Computed properties of AuNi3Sn4 (C2/m)

This crystal was modelled from AuCu3Sn4 (C2/m; itself made from SnCu by substitution) by replacing Cu by Ni.

The geometry is from PBE (420 eV cutoff) under symmetry constraints. Values from the machine-learned potential MACE-MPA-0 follow a separate relaxation.

Computing times, on virtual CPUs of a shared Intel Xeon (Granite Rapids) server
Method | k-points | One run
PBE | 10×10×10 | 2.4 min on 4 CPUs
r2SCAN | 10×10×10 | 2.2 min on 4 CPUs
MACE-MPA-0 | n/a | under 1 s on 1 CPU
One run is the wall time to compute the 8-atom cell from scratch, at fixed geometry with those k-points, plus any analysis of its bands, orbitals and charges, which differs between methods.

The density of states is a broadened average over interpolated bands, and can be 20% or more from the value at the Fermi level itself. The properties listed below are for a state with no moment on Ni.

The crystal is monoclinic (C2/m). Its primitive cell in POSCAR format:
AuNi3Sn4
1.0
0 4.0987 0
-2.1752 -2.0494 -5.9309
-6.281 2.0494 -0.1387
Ni Sn Au
3 4 1
Direct
0 0 0
0.9928 0.7445 0.7589
0.0072 0.2555 0.2411
0.35 0.7205 0.0206
0.6824 0.8191 0.4544
0.3176 0.1809 0.5456
0.65 0.2795 0.9794
0 0.5 0.5

Property | Method and value
Formation energy (eV/atom) | PBE gives −0.222, MACE-MPA-0 gives −0.225
Volume per atom (Å³) | PBE gives 18.93, MACE-MPA-0 gives 19.05
Bulk modulus (GPa) | MACE-MPA-0 gives 93
Density of states at E_F (states/eV per atom) | PBE gives 0.51

It has no band gap in PBE, and the states at the Fermi level are mainly Ni d and Sn p.

At 0 K, MACE-MPA-0 finds no imaginary vibration in a supercell of 64 atoms.